Relaxed structures: CuCoAl

In CuCoAl, a fraction x of the Cu atoms was replaced by Ta. Every composition used one cell of 9 atoms with 3 of these sites, and the atoms and the lattice relaxed.

CuCoAl (P-62m), spin-polarized, relaxed in r2SCAN (VASP):
{"group": "P-62m", "cell": {"a": 6.947, "c": 2.586}, "sites": [["Al", "3g", 0, 0.7056, 0.5], ["Co", "1a", 0, 0, 0], ["Co", "2d", "1/3", "2/3", 0.5], ["Cu", "3f", 0, 0.369, 0]]}

TaCu2Co3Al3 (Amm2), relaxed in PBEsol (VASP):
{"group": "Amm2", "cell": {"a": 2.771, "b": 11.84, "c": 6.948}, "sites": [["Al", "2b", 0.5, 0, 0.7392], ["Al", "4e", 0.5, 0.1571, 0.1292], ["Co", "2a", 0, 0, 0.0254], ["Co", "4e", 0.5, 0.1583, 0.492], ["Cu", "4d", 0, 0.1871, 0.8077], ["Ta", "2a", 0, 0, 0.3776]]}

Ta2CuCo3Al3 (Amm2), relaxed in PBEsol (VASP):
{"group": "Amm2", "cell": {"a": 2.841, "b": 12.024, "c": 6.996}, "sites": [["Al", "2b", 0.5, 0, 0.3167], ["Al", "4e", 0.5, 0.1247, 0.8415], ["Co", "2a", 0, 0, 0.0299], ["Co", "4e", 0.5, 0.1755, 0.4916], ["Cu", "2a", 0, 0, 0.6208], ["Ta", "4d", 0, 0.1921, 0.1833]]}

TaCoAl (P-62m), unstable to distortion according to a learned potential, relaxed in r2SCAN (VASP):
{"group": "P-62m", "cell": {"a": 6.678, "c": 3.267}, "sites": [["Al", "3g", 0, 0.7434, 0.5], ["Co", "1a", 0, 0, 0], ["Co", "2d", "1/3", "2/3", 0.5], ["Ta", "3f", 0, 0.4006, 0]]}
